Relaxed structures: Rh5Pd

Films of Rh5Pd with (110) faces were cut to different thicknesses. Each has the bulk's composition, and bare surfaces. Indices refer to the conventional cell of the ordered crystal (P4/mmm). On the cubic axes of the simpler crystal in which Rh and Pd aren't told apart, (110) is of the type {100}. The in-plane lattice was held at the bulk's, and all atoms relaxed.

Rh5Pd (P4/mmm), relaxed in r2SCAN:
{"group": "P4/mmm", "cell": {"a": 2.698, "c": 11.477}, "sites": [["Pd", "1d", 0.5, 0.5, 0.5], ["Rh", "1a", 0, 0, 0], ["Rh", "2g", 0, 0, 0.3271], ["Rh", "2h", 0.5, 0.5, 0.1656]]}

Rh5Pd (P4/mmm), relaxed in PBEsol:
{"group": "P4/mmm", "cell": {"a": 2.683, "c": 11.406}, "sites": [["Pd", "1d", 0.5, 0.5, 0.5], ["Rh", "1a", 0, 0, 0], ["Rh", "2g", 0, 0, 0.3276], ["Rh", "2h", 0.5, 0.5, 0.1657]]}

The (110) surface of Rh5Pd (P4/mmm), 3.8 Å film, relaxed in r2SCAN:
12
Lattice="11.4769 0 0 0 3.8151 0 0 0 14.897" pbc="T T F"
Pd 5.738 0 6.467
Rh 1.91 0 6.595
Rh 9.567 0 6.595
Rh 0 1.908 6.575
Rh 3.785 1.908 6.586
Rh 7.692 1.908 6.586
Rh 0 0 8.322
Rh 3.785 0 8.311
Rh 7.692 0 8.311
Rh 1.91 1.908 8.302
Rh 9.567 1.908 8.302
Pd 5.738 1.908 8.43

The (110) surface of Rh5Pd (P4/mmm), 3.8 Å film, relaxed in PBEsol:
12
Lattice="11.4057 0 0 0 3.7939 0 0 0 14.897" pbc="T T F"
Pd 5.703 0 6.484
Rh 1.896 0 6.592
Rh 9.51 0 6.592
Rh 0 1.897 6.578
Rh 3.763 1.897 6.587
Rh 7.643 1.897 6.587
Rh 0 0 8.319
Rh 3.763 0 8.31
Rh 7.643 0 8.31
Rh 1.896 1.897 8.305
Rh 9.51 1.897 8.305
Pd 5.703 1.897 8.413

The (110) surface of Rh5Pd (P4/mmm), 5.7 Å film, relaxed in r2SCAN:
18
Lattice="11.4769 0 0 0 3.8151 0 0 0 16.7939" pbc="T T F"
Pd 5.738 0 6.472
Rh 1.904 0 6.589
Rh 9.573 0 6.589
Rh 0 1.908 6.584
Rh 3.751 1.908 6.571
Rh 7.726 1.908 6.571
Rh 0 0 8.397
Rh 3.801 0 8.397
Rh 7.676 0 8.397
Rh 1.892 1.908 8.397
Pd 5.738 1.908 8.397
Rh 9.585 1.908 8.397
Rh 1.904 0 10.205
Rh 9.573 0 10.205
Rh 0 1.908 10.21
Rh 3.751 1.908 10.223
Rh 7.726 1.908 10.223
Pd 5.738 0 10.322

The (110) surface of Rh5Pd (P4/mmm), 5.7 Å film, relaxed in PBEsol:
18
Lattice="11.4057 0 0 0 3.7939 0 0 0 16.7939" pbc="T T F"
Pd 5.703 0 6.492
Rh 1.892 0 6.595
Rh 9.514 0 6.595
Rh 0 1.897 6.591
Rh 3.736 1.897 6.577
Rh 7.67 1.897 6.577
Rh 0 0 8.397
Rh 3.777 0 8.397
Rh 7.628 0 8.397
Rh 1.884 1.897 8.397
Pd 5.703 1.897 8.397
Rh 9.521 1.897 8.397
Rh 1.892 0 10.199
Rh 9.514 0 10.199
Rh 0 1.897 10.203
Rh 3.736 1.897 10.216
Rh 7.67 1.897 10.216
Pd 5.703 0 10.302

The (110) surface of Rh5Pd (P4/mmm), 7.6 Å film, relaxed in r2SCAN:
24
Lattice="11.4769 0 0 0 3.8151 0 0 0 18.6909" pbc="T T F"
Pd 5.738 0 6.43
Rh 3.742 1.908 6.543
Rh 7.735 1.908 6.543
Rh 1.907 0 6.575
Rh 9.57 0 6.575
Rh 0 1.908 6.578
Rh 0 0 8.403
Rh 3.774 0 8.384
Rh 7.703 0 8.384
Rh 1.902 1.908 8.395
Pd 5.738 1.908 8.376
Rh 9.575 1.908 8.395
Rh 1.902 0 10.296
Pd 5.738 0 10.315
Rh 9.575 0 10.296
Rh 0 1.908 10.288
Rh 3.774 1.908 10.306
Rh 7.703 1.908 10.306
Rh 0 0 12.113
Rh 3.742 0 12.148
Rh 7.735 0 12.148
Rh 1.907 1.908 12.116
Rh 9.57 1.908 12.116
Pd 5.738 1.908 12.26

The (110) surface of Rh5Pd (P4/mmm), 7.6 Å film, relaxed in PBEsol:
24
Lattice="11.4057 0 0 0 3.7939 0 0 0 18.6909" pbc="T T F"
Pd 5.703 0 6.462
Rh 1.892 0 6.586
Rh 9.513 0 6.586
Rh 0 1.897 6.59
Rh 3.73 1.897 6.559
Rh 7.675 1.897 6.559
Rh 0 0 8.404
Rh 3.754 0 8.386
Rh 7.652 0 8.386
Rh 1.893 1.897 8.397
Pd 5.703 1.897 8.384
Rh 9.512 1.897 8.397
Rh 1.893 0 10.294
Pd 5.703 0 10.307
Rh 9.512 0 10.294
Rh 0 1.897 10.286
Rh 3.754 1.897 10.305
Rh 7.652 1.897 10.305
Rh 0 0 12.101
Rh 3.73 0 12.132
Rh 7.675 0 12.132
Rh 1.892 1.897 12.105
Rh 9.513 1.897 12.105
Pd 5.703 1.897 12.229
